Relaxed structures: RuPtNi2Ge4

Biaxial strain was applied to RuPtNi2Ge4 in the (001) plane. Positive strain is tensile. Indices refer to the conventional cell of the ordered crystal (Pm). The atoms and the rest of the lattice relaxed, so that the only stress is the imposed one.

RuPtNi2Ge4 (Pm), -1.2% biaxial strain in the (001) plane, relaxed in PBEsol:
{"group": "Pm", "cell": {"a": 5.305, "b": 3.503, "c": 6.166, "beta": 90.39}, "sites": [["Ge", "1a", 0.1741, 0, 0.4237], ["Ge", "1a", 0.7035, 0, 0.0799], ["Ge", "1b", 0.3098, 0.5, 0.9088], ["Ge", "1b", 0.8042, 0.5, 0.5914], ["Ni", "1a", 0.5047, 0, 0.701], ["Ni", "1b", 0.0011, 0.5, 0.1924], ["Pt", "1b", 0.4948, 0.5, 0.3008], ["Ru", "1a", 0.0076, 0, 0.8021]]}

RuPtNi2Ge4 (Pm), +1.2% biaxial strain in the (001) plane, relaxed in PBEsol:
{"group": "Pm", "cell": {"a": 5.434, "b": 3.588, "c": 5.985, "beta": 90.29}, "sites": [["Ge", "1a", 0.1747, 0, 0.4169], ["Ge", "1a", 0.7, 0, 0.0846], ["Ge", "1b", 0.3084, 0.5, 0.9032], ["Ge", "1b", 0.8087, 0.5, 0.5952], ["Ni", "1a", 0.5058, 0, 0.6984], ["Ni", "1b", 0.0001, 0.5, 0.1906], ["Pt", "1b", 0.4937, 0.5, 0.3056], ["Ru", "1a", 0.0087, 0, 0.8054]]}

RuPtNi2Ge4 (Pm), +2.4% biaxial strain in the (001) plane, relaxed in PBEsol:
{"group": "Pm", "cell": {"a": 5.498, "b": 3.631, "c": 5.898, "beta": 90.23}, "sites": [["Ge", "1a", 0.1752, 0, 0.413], ["Ge", "1a", 0.6985, 0, 0.087], ["Ge", "1b", 0.3076, 0.5, 0.9004], ["Ge", "1b", 0.8107, 0.5, 0.5972], ["Ni", "1a", 0.5058, 0, 0.6977], ["Ni", "1b", 0.9997, 0.5, 0.1901], ["Pt", "1b", 0.4933, 0.5, 0.3079], ["Ru", "1a", 0.0091, 0, 0.8068]]}

RuPtNi2Ge4 (Pm), +2.4% biaxial strain in the (001) plane, other dimensions held, relaxed in PBEsol:
{"group": "Pm", "cell": {"a": 5.498, "b": 3.631, "c": 6.072, "beta": 90.34}, "sites": [["Ge", "1a", 0.1784, 0, 0.4179], ["Ge", "1a", 0.7036, 0, 0.0849], ["Ge", "1b", 0.3041, 0.5, 0.9034], ["Ge", "1b", 0.8047, 0.5, 0.5962], ["Ni", "1a", 0.5036, 0, 0.7017], ["Ni", "1b", 0.0029, 0.5, 0.1909], ["Pt", "1b", 0.4963, 0.5, 0.3026], ["Ru", "1a", 0.0064, 0, 0.8025]]}
